Relaxed structures: CmNi2

In CmNi2, every Cm atom was replaced by Y or La. Each began in the structure of CmNi2, and the atoms and the lattice relaxed within its symmetry.

CmNi2 (Fd-3m), spin-polarized, relaxed in BLYP (VASP):
{"group": "Fd-3m", "origin": 2, "cell": {"a": 7.336}, "sites": [["Cm", "8a", 0.125, 0.125, 0.125], ["Ni", "16d", 0, 0, 0.5]]}

CmNi2 (Fd-3m), spin-polarized, relaxed in TM (VASP):
{"group": "Fd-3m", "origin": 2, "cell": {"a": 7.062}, "sites": [["Cm", "8a", 0.125, 0.125, 0.125], ["Ni", "16d", 0, 0, 0.5]]}

CmNi2 (Fd-3m), spin-polarized, relaxed in HSE06 (our DFT code):
{"group": "Fd-3m", "origin": 2, "cell": {"a": 7.177}, "sites": [["Cm", "8a", 0.125, 0.125, 0.125], ["Ni", "16d", 0, 0, 0.5]]}

CmNi2 (Fd-3m), spin-polarized, relaxed in HSEsol (our DFT code):
{"group": "Fd-3m", "origin": 2, "cell": {"a": 7.081}, "sites": [["Cm", "8a", 0.125, 0.125, 0.125], ["Ni", "16d", 0, 0, 0.5]]}

YNi2 (Fd-3m), relaxed in BLYP (VASP):
{"group": "Fd-3m", "origin": 2, "cell": {"a": 7.296}, "sites": [["Ni", "16d", 0, 0, 0.5], ["Y", "8a", 0.125, 0.125, 0.125]]}

YNi2 (Fd-3m), relaxed in TM (VASP):
{"group": "Fd-3m", "origin": 2, "cell": {"a": 7.097}, "sites": [["Ni", "16d", 0, 0, 0.5], ["Y", "8a", 0.125, 0.125, 0.125]]}

YNi2 (Fd-3m), relaxed in HSEsol (our DFT code):
{"group": "Fd-3m", "origin": 2, "cell": {"a": 7.047}, "sites": [["Ni", "16d", 0, 0, 0.5], ["Y", "8a", 0.125, 0.125, 0.125]]}

LaNi2 (Fd-3m), relaxed in BLYP (VASP):
{"group": "Fd-3m", "origin": 2, "cell": {"a": 7.544}, "sites": [["La", "8a", 0.125, 0.125, 0.125], ["Ni", "16d", 0, 0, 0.5]]}

LaNi2 (Fd-3m), relaxed in TM (VASP):
{"group": "Fd-3m", "origin": 2, "cell": {"a": 7.254}, "sites": [["La", "8a", 0.125, 0.125, 0.125], ["Ni", "16d", 0, 0, 0.5]]}

YNi2 (Fd-3m), held on the lattice of CmNi2, spin-polarized, relaxed in PBEsol (our DFT code):
{"group": "Fd-3m", "origin": 2, "cell": {"a": 7.045}, "sites": [["Ni", "16d", 0, 0, 0.5], ["Y", "8a", 0.125, 0.125, 0.125]]}

YNi2 (Fd-3m), held on the lattice of CmNi2, spin-polarized, relaxed in BLYP (VASP):
{"group": "Fd-3m", "origin": 2, "cell": {"a": 7.336}, "sites": [["Ni", "16d", 0, 0, 0.5], ["Y", "8a", 0.125, 0.125, 0.125]]}

YNi2 (Fd-3m), held on the lattice of CmNi2, spin-polarized, relaxed in r2SCAN (our DFT code):
{"group": "Fd-3m", "origin": 2, "cell": {"a": 7.138}, "sites": [["Ni", "16d", 0, 0, 0.5], ["Y", "8a", 0.125, 0.125, 0.125]]}

YNi2 (Fd-3m), held on the lattice of CmNi2, spin-polarized, relaxed in TM (VASP):
{"group": "Fd-3m", "origin": 2, "cell": {"a": 7.062}, "sites": [["Ni", "16d", 0, 0, 0.5], ["Y", "8a", 0.125, 0.125, 0.125]]}
